SrCaTiMnO6 (Pmmm)

This crystal was built from Sr2TiMnO6 (P4/mmm; itself made from SrTiO3 by substitution) by replacing 50% of the Sr by Ca in an ordered pattern.

VASP relaxed the cell in PBEsol, with PBE PAW potentials (O, Ca_sv, Ti_sv, Mn_pv, Sr_sv), a 520 eV cutoff, Gaussian smearing of 0.02 eV. That geometry also served for r2SCAN (Quantum ESPRESSO). A copy was also relaxed with the machine-learned potential SevenNet-l3i5+D3(BJ).

Computing times, on virtual CPUs of a shared server
Method | k-points | One run
PBEsol (VASP) | 5×5×6 | not given
r2SCAN (Quantum ESPRESSO) | 5×5×6 | 8.1 min on 12 CPUs
SevenNet-l3i5+D3(BJ) | n/a | 1.4 s on 1 CPU
One run is the wall time to compute the 10-atom cell from scratch, at fixed geometry with those k-points, plus any analysis of its bands, orbitals and charges, which differs between methods.

A machine-learned potential finds that this structure, once disturbed, distorts and gains at least 19 meV per atom. The formation energy's elemental references include antiferromagnetic fcc Mn. The spins were started parallel, and another order may lie lower.

{"space_group": "Pmmm (No. 47)", "abc_angstrom": [3.827, 5.364, 5.376], "angles": [90, 90, 90], "sites": [["O", "4v", 0.5, 0.2571, 0.2515], ["O", "1g", 0, 0.5, 0.5], ["O", "1a", 0, 0, 0], ["Ti", "1b", 0.5, 0, 0], ["Mn", "1h", 0.5, 0.5, 0.5], ["Ca", "1e", 0, 0.5, 0], ["Sr", "1c", 0, 0, 0.5]]}

Property | PBEsol | SevenNet-l3i5+D3(BJ) | r2SCAN
Band gap (eV) | 0.08 | n/a | 0.33
Formation energy (eV/atom) | −2.818 | n/a | n/a
Spin moment per atom (μB) | 0.30 | n/a | 0.30
Volume per atom (Å³) | 11.04 | 11.36 | n/a

The PBEsol gap is so narrow that the bands may be crossed or inverted.

At 0 K, PBEsol finds it unstable, with imaginary vibration at the zone centre (down to 106i cm⁻¹).